Crystal record: ScTiFe2 (P4/mmm)

This crystal was derived from ScTiCo2 (P4/mmm) by replacing Co by Fe.

GPAW relaxed the cell in PBEsol, with GPAW's PBE PAW data sets, plane waves to 650 eV, Gaussian smearing of 0.1 eV. That geometry also served for r2SCAN+SOC (VASP). A copy was also relaxed with the machine-learned potential PET-OMat-S and OFR2 (VASP).

Computing times, on virtual CPUs of a shared AMD EPYC server
Method | k-points | One run
PBEsol (GPAW) | 13×13×6 | 5.3 min on 4 CPUs
r2SCAN (VASP) | 13×13×6 | not given
r2SCAN+SOC (VASP) | 13×13×6 | not given
OFR2 (VASP) | 13×13×6 | not given
PET-OMat-S | n/a | under 1 s on 1 CPU
One run is the wall time to compute the 4-atom cell from scratch, at fixed geometry with those k-points, plus any analysis of its bands, orbitals and charges, which differs between methods.

The Fermi velocity is from interpolated bands, which at times puts it 10 to 20% too low. OFR2 is an orbital-free form of r2SCAN, made for metals, which takes the density's Laplacian in place of the kinetic energy density. The density of states is a broadened average over interpolated bands, and can be 20% or more from the value at the Fermi level itself. The spins were started parallel, and another order may lie lower.

Property | PBEsol | r2SCAN+SOC | PET-OMat-S | OFR2
Formation energy (eV/atom) | −0.275 | n/a | −0.236 | −0.209
Spin moment per atom (μB) | 0.09 | 0.07 | n/a | 0.06
Volume per atom (Å³) | 13.46 | n/a | 13.97 | 13.53
Bulk modulus (GPa) | n/a | n/a | 139 | n/a
Density of states at E_F (states/eV per atom) | 0.88 | 0.74 | n/a | 0.88
Mean Fermi velocity (10⁵ m/s) | 3.0 | n/a | n/a | 3.0

It has no band gap in PBEsol, and the states at the Fermi level are mainly Fe d.

At 0 K, PET-OMat-S finds no imaginary vibration in a supercell of 16 atoms.

The crystal is tetragonal (P4/mmm). Its primitive cell in POSCAR format:
ScTiFe2
1.0
2.9835 0 0
0 2.9835 0
0 0 6.0467
Sc Ti Fe
1 1 2
Direct
0 0 0
0 0 0.5
0.5 0.5 0.2707
0.5 0.5 0.7293